Relaxed structures: LiAgCl2

One point defect at a time was put into LiAgCl2: Li vacancy; Cl-on-Li antisite; Cl vacancy (next to 3 Ag and 1 Li). The perfect cell has 36 atoms. Its lattice was held, and the atoms relaxed.

A neutral Li vacancy in LiAgCl2 (P3m1), 36-atom cell, relaxed in PBE (VASP):
{"group": "R3m", "cell": {"a": 12.229, "c": 20.251}, "sites": [["Ag", "9b", 0.1074, 0.2148, 0.606], ["Ag", "9b", 0.1098, 0.5549, 0.5981], ["Ag", "9b", 0.1103, 0.5552, 0.9339], ["Cl", "3a", 0, 0, 0.2133], ["Cl", "3a", 0, 0, 0.5458], ["Cl", "3a", 0, 0, 0.8898], ["Cl", "9b", 0.089, 0.5445, 0.3947], ["Cl", "9b", 0.1091, 0.5545, 0.7275], ["Cl", "9b", 0.1103, 0.2206, 0.3944], ["Cl", "18c", 0.0002, 0.3311, 0.5485], ["Li", "3a", 0, 0, 0.0917], ["Li", "3a", 0, 0, 0.4262], ["Li", "18c", 0.0018, 0.3345, 0.7611]]}

A neutral Cl-on-Li antisite in LiAgCl2 (P3m1), 36-atom cell, relaxed in PBE (VASP):
36
Lattice="6.1143 3.5301 -6.7503 6.1143 -3.5301 6.7503 0 -7.0601 -6.7503" pbc="T T T"
Cl 5.476 -3.794 -9.972
Cl 8.397 -3.639 -8.57
Ag 6.249 -3.103 -7.775
Cl 4.032 -2.455 -6.885
Cl 6.001 -5.763 -6.739
Cl 5.996 1.54 -6.591
Cl 10.334 -5.92 -6.489
Cl 2.078 -5.848 -6.255
Cl 7.365 -1.688 -6.176
Li 6.236 -5.753 -4.414
Li 4.032 -2.414 -4.292
Li 6.109 1.13 -4.21
Li 10.112 -5.733 -4.133
Li 8.053 -2.291 -3.938
Cl 4.634 -7.29 -3.774
Cl 8.137 -7.024 -3.644
Cl 4.033 -0.061 -3.638
Cl 6.054 -3.55 -3.502
Cl 10.135 -3.436 -3.489
Cl 2.01 -3.307 -3.497
Cl 8.185 0.055 -3.449
Ag 4.708 -7.58 -1.353
Ag 7.982 -7.576 -1.213
Ag 3.833 0.209 -1.099
Ag 1.888 -3.249 -1.018
Ag 6.012 -3.594 -0.917
Ag 10.283 -3.476 -0.843
Ag 8.158 0.207 -0.832
Cl 4.032 -2.265 0.032
Cl 8.106 -2.308 0.01
Cl 6.177 -5.965 0.068
Li 4.082 -2.44 2.392
Li 8.152 -2.348 2.377
Li 6.119 -5.938 2.487
Cl 6.131 -3.57 3.137
Ag 6.535 -3.199 5.581

A neutral Cl vacancy (next to 3 Ag and 1 Li) in LiAgCl2 (P3m1), 36-atom cell, spin-polarized, relaxed in PBE (VASP):
{"group": "R3m", "cell": {"a": 12.229, "c": 20.251}, "sites": [["Ag", "9b", 0.0782, 0.1564, 0.9328], ["Ag", "9b", 0.1017, 0.5509, 0.9325], ["Ag", "9b", 0.1031, 0.5516, 0.2645], ["Cl", "3a", 0, 0, 0.2187], ["Cl", "3a", 0, 0, 0.5495], ["Cl", "9b", 0.1091, 0.5545, 0.0625], ["Cl", "9b", 0.1103, 0.2205, 0.0635], ["Cl", "9b", 0.1105, 0.221, 0.7269], ["Cl", "18c", 0.0093, 0.3224, 0.8838], ["Li", "3a", 0, 0, 0.1003], ["Li", "3a", 0, 0, 0.4284], ["Li", "3a", 0, 0, 0.7351], ["Li", "18c", 0.0009, 0.3341, 0.7646]]}
